Crystal record: TaRu3N4 (P-3m1)

This crystal was built from TaMo3N4 (P-3m1; itself made from MoN by substitution) by replacing Mo by Ru.

Method
The geometry is from PBE (ABINIT, 37 Ha cutoff) under symmetry constraints. Values from the machine-learned potential PET-OMat-S follow a separate relaxation.

Computing times, on virtual CPUs of a shared server
Method | k-points | One run
PBE (ABINIT) | 14×14×3 | 8.4 min on 16 CPUs
PET-OMat-S | n/a | under 1 s on 1 CPU
One run is the wall time to compute the 8-atom cell from scratch, at fixed geometry with those k-points, plus any analysis of its bands, orbitals and charges, which differs between methods.

A machine-learned potential finds that this structure, once disturbed, distorts and gains at least 344 meV per atom. The density of states is a broadened average over interpolated bands, and can be 20% or more from the value at the Fermi level itself. The spins were started parallel, and another order may lie lower.

Structure
The crystal is trigonal (P-3m1). Its primitive cell in POSCAR format:
TaRu3N4
1.0
1.4923 -2.5848 0
1.4923 2.5848 0
0 0 11.2994
N Ru Ta
4 3 1
Direct
0.6667 0.3333 0.3944
0.3333 0.6667 0.6056
0.3333 0.6667 0.8684
0.6667 0.3333 0.1316
0 0 0.2279
0 0 0.7721
0 0 0
0 0 0.5

Properties
Formation energy (eV/atom): PBE gives 0.331, PET-OMat-S gives 0.247
Spin moment per atom (μB): PBE gives 0.05
Volume per atom (Å³): PBE gives 10.90, PET-OMat-S gives 10.93
Density of states at E_F (states/eV per atom): PBE gives 0.78

It has no band gap in PBE, and the states at the Fermi level are mainly Ru d.

Stability
At 0 K, PET-OMat-S finds it unstable, with imaginary vibration at the zone centre (down to 170i cm⁻¹). In PBE it is unstable against its elements.